Relaxed structures: AlSb

In AlSb, a fraction x of the Al atoms was replaced by Ga. Every composition used one cell of 8 atoms with 4 of these sites, and the atoms and the lattice relaxed.

Al3GaSb4 (P3m1), relaxed in PBE (Quantum ESPRESSO):
{"group": "P3m1", "cell": {"a": 4.385, "c": 14.42}, "sites": [["Al", "1a", 0, 0, 0.7514], ["Al", "1c", "2/3", "1/3", 0.0014], ["Al", "1c", "2/3", "1/3", 0.5012], ["Ga", "1a", 0, 0, 0.2516], ["Sb", "1a", 0, 0, 0.4387], ["Sb", "1a", 0, 0, 0.9386], ["Sb", "1c", "2/3", "1/3", 0.1887], ["Sb", "1c", "2/3", "1/3", 0.6885]]}
